Relaxed structures: Ag2Cu3CoSn2

In Ag2Cu3CoSn2, every Co atom was replaced by Ni or Pd. Each began in the structure of Ag2Cu3CoSn2, and the atoms and the lattice relaxed within its symmetry.

Ag2Cu3NiSn2 (Pm), relaxed in r2SCAN (VASP):
{"group": "Pm", "cell": {"a": 4.672, "b": 4.412, "c": 5.992, "beta": 90.08}, "sites": [["Ag", "1a", 0.8398, 0, 0.7348], ["Ag", "1b", 0.6951, 0.5, 0.0016], ["Cu", "1a", 0.3136, 0, 0.4834], ["Cu", "1b", 0.162, 0.5, 0.2733], ["Cu", "1b", 0.1939, 0.5, 0.7314], ["Ni", "1a", 0.824, 0, 0.2665], ["Sn", "1a", 0.3002, 0, 0.0275], ["Sn", "1b", 0.6713, 0.5, 0.4815]]}

Ag2Cu3NiSn2 (Pm), relaxed in PBEsol (Quantum ESPRESSO):
{"group": "Pm", "cell": {"a": 4.708, "b": 4.389, "c": 5.818, "beta": 90.21}, "sites": [["Ag", "1a", 0.8431, 0, 0.7354], ["Ag", "1b", 0.6928, 0.5, 0.9985], ["Cu", "1a", 0.3163, 0, 0.4895], ["Cu", "1b", 0.1561, 0.5, 0.2724], ["Cu", "1b", 0.1884, 0.5, 0.735], ["Ni", "1a", 0.8303, 0, 0.2623], ["Sn", "1a", 0.3092, 0, 0.0252], ["Sn", "1b", 0.6638, 0.5, 0.4816]]}

Ag2Cu3PdSn2 (Pm), relaxed in r2SCAN (VASP):
{"group": "Pm", "cell": {"a": 4.85, "b": 4.515, "c": 5.873, "beta": 90.09}, "sites": [["Ag", "1a", 0.8501, 0, 0.2595], ["Ag", "1b", 0.684, 0.5, 0.0075], ["Cu", "1a", 0.3193, 0, 0.505], ["Cu", "1b", 0.1639, 0.5, 0.7253], ["Cu", "1b", 0.1796, 0.5, 0.2696], ["Pd", "1a", 0.8307, 0, 0.7405], ["Sn", "1a", 0.3139, 0, 0.9827], ["Sn", "1b", 0.6586, 0.5, 0.51]]}

Ag2Cu3PdSn2 (Pm), relaxed in PBEsol (Quantum ESPRESSO):
{"group": "Pm", "cell": {"a": 4.816, "b": 4.486, "c": 5.784, "beta": 90.1}, "sites": [["Ag", "1a", 0.8489, 0, 0.2585], ["Ag", "1b", 0.683, 0.5, 0.0072], ["Cu", "1a", 0.3198, 0, 0.5027], ["Cu", "1b", 0.1638, 0.5, 0.7294], ["Cu", "1b", 0.177, 0.5, 0.2664], ["Pd", "1a", 0.8328, 0, 0.7414], ["Sn", "1a", 0.3175, 0, 0.9846], ["Sn", "1b", 0.6573, 0.5, 0.5096]]}
